Relaxed structures: Pt2Al3

In Pt2Al3, one Pt atom in 12 was replaced by Y or Er. All runs used one cell of 30 atoms, in which the atoms and the lattice relaxed.

Pt2Al3 (P-3m1), relaxed in SCAN+rVV10 (VASP):
{"group": "P-3m1", "cell": {"a": 4.178, "c": 5.137}, "sites": [["Al", "1a", 0, 0, 0], ["Al", "2d", "1/3", "2/3", 0.35], ["Pt", "2d", "1/3", "2/3", 0.8349]]}

Pt2Al3 (P-3m1), relaxed in HSEsol (our DFT code):
{"group": "P-3m1", "cell": {"a": 4.182, "c": 5.163}, "sites": [["Al", "1a", 0, 0, 0], ["Al", "2d", "1/3", "2/3", 0.6456], ["Pt", "2d", "1/3", "2/3", 0.1623]]}

Y substituting for Pt in Pt2Al3 (P-3m1), 1 in 12, relaxed in r2SCAN (our DFT code):
{"group": "P31m", "cell": {"a": 7.393, "c": 10.567}, "sites": [["Al", "1a", 0, 0, 0.1815], ["Al", "1a", 0, 0, 0.6459], ["Al", "2b", "1/3", "2/3", 0.1782], ["Al", "2b", "1/3", "2/3", 0.6643], ["Al", "3c", 0, 0.337, 0.3234], ["Al", "3c", 0, 0.4029, 0.8147], ["Al", "3c", 0, 0.6524, 0.0437], ["Al", "3c", 0, 0.667, 0.4928], ["Pt", "1a", 0, 0, 0.4113], ["Pt", "2b", "1/3", "2/3", 0.4143], ["Pt", "2b", "1/3", "2/3", 0.9099], ["Pt", "3c", 0, 0.3262, 0.083], ["Pt", "3c", 0, 0.3381, 0.5814], ["Y", "1a", 0, 0, 0.911]]}

Y substituting for Pt in Pt2Al3 (P-3m1), 1 in 12, relaxed in PBEsol (our DFT code):
{"group": "P31m", "cell": {"a": 7.377, "c": 10.537}, "sites": [["Al", "1a", 0, 0, 0.3519], ["Al", "1a", 0, 0, 0.8183], ["Al", "2b", "1/3", "2/3", 0.3346], ["Al", "2b", "1/3", "2/3", 0.8217], ["Al", "3c", 0, 0.3328, 0.5069], ["Al", "3c", 0, 0.3472, 0.9582], ["Al", "3c", 0, 0.6022, 0.1849], ["Al", "3c", 0, 0.6629, 0.677], ["Pt", "1a", 0, 0, 0.5877], ["Pt", "2b", "1/3", "2/3", 0.0884], ["Pt", "2b", "1/3", "2/3", 0.5848], ["Pt", "3c", 0, 0.6623, 0.4199], ["Pt", "3c", 0, 0.6738, 0.9181], ["Y", "1a", 0, 0, 0.088]]}

Y substituting for Pt in Pt2Al3 (P-3m1), 1 in 12, relaxed in SCAN+rVV10 (VASP):
{"group": "P31m", "cell": {"a": 7.343, "c": 10.436}, "sites": [["Al", "1a", 0, 0, 0.3567], ["Al", "1a", 0, 0, 0.8199], ["Al", "2b", "1/3", "2/3", 0.336], ["Al", "2b", "1/3", "2/3", 0.8225], ["Al", "3c", 0, 0.3336, 0.5067], ["Al", "3c", 0, 0.3494, 0.9603], ["Al", "3c", 0, 0.5979, 0.183], ["Al", "3c", 0, 0.6636, 0.6751], ["Pt", "1a", 0, 0, 0.5891], ["Pt", "2b", "1/3", "2/3", 0.0867], ["Pt", "2b", "1/3", "2/3", 0.5844], ["Pt", "3c", 0, 0.6633, 0.4181], ["Pt", "3c", 0, 0.6759, 0.9177], ["Y", "1a", 0, 0, 0.0925]]}

Y substituting for Pt in Pt2Al3 (P-3m1), 1 in 12, relaxed in r2SCAN+SOC (our DFT code):
{"group": "P31m", "cell": {"a": 7.389, "c": 10.54}, "sites": [["Al", "1a", 0, 0, 0.3558], ["Al", "1a", 0, 0, 0.8194], ["Al", "2b", "1/3", "2/3", 0.3352], ["Al", "2b", "1/3", "2/3", 0.8215], ["Al", "3c", 0, 0.3332, 0.5072], ["Al", "3c", 0, 0.3472, 0.9564], ["Al", "3c", 0, 0.5958, 0.1848], ["Al", "3c", 0, 0.6631, 0.6768], ["Pt", "1a", 0, 0, 0.5895], ["Pt", "2b", "1/3", "2/3", 0.0893], ["Pt", "2b", "1/3", "2/3", 0.5847], ["Pt", "3c", 0, 0.6631, 0.4183], ["Pt", "3c", 0, 0.6737, 0.9176], ["Y", "1a", 0, 0, 0.0903]]}

Y substituting for Pt in Pt2Al3 (P-3m1), 1 in 12, relaxed in HSE06 (our DFT code):
{"group": "P31m", "cell": {"a": 7.388, "c": 10.547}, "sites": [["Al", "1a", 0, 0, 0.3523], ["Al", "1a", 0, 0, 0.8172], ["Al", "2b", "1/3", "2/3", 0.3355], ["Al", "2b", "1/3", "2/3", 0.8214], ["Al", "3c", 0, 0.3328, 0.5073], ["Al", "3c", 0, 0.3471, 0.9546], ["Al", "3c", 0, 0.5973, 0.1859], ["Al", "3c", 0, 0.6625, 0.6776], ["Pt", "1a", 0, 0, 0.5867], ["Pt", "2b", "1/3", "2/3", 0.0891], ["Pt", "2b", "1/3", "2/3", 0.5847], ["Pt", "3c", 0, 0.6618, 0.4208], ["Pt", "3c", 0, 0.6736, 0.9188], ["Y", "1a", 0, 0, 0.0871]]}

Y substituting for Pt in Pt2Al3 (P-3m1), 1 in 12, relaxed in HSEsol (our DFT code):
{"group": "P31m", "cell": {"a": 7.348, "c": 10.476}, "sites": [["Al", "1a", 0, 0, 0.1824], ["Al", "1a", 0, 0, 0.6475], ["Al", "2b", "1/3", "2/3", 0.1786], ["Al", "2b", "1/3", "2/3", 0.6651], ["Al", "3c", 0, 0.3329, 0.4928], ["Al", "3c", 0, 0.3468, 0.0443], ["Al", "3c", 0, 0.5988, 0.8146], ["Al", "3c", 0, 0.6626, 0.3224], ["Pt", "1a", 0, 0, 0.4133], ["Pt", "2b", "1/3", "2/3", 0.416], ["Pt", "2b", "1/3", "2/3", 0.9123], ["Pt", "3c", 0, 0.6623, 0.5789], ["Pt", "3c", 0, 0.6735, 0.0805], ["Y", "1a", 0, 0, 0.9124]]}
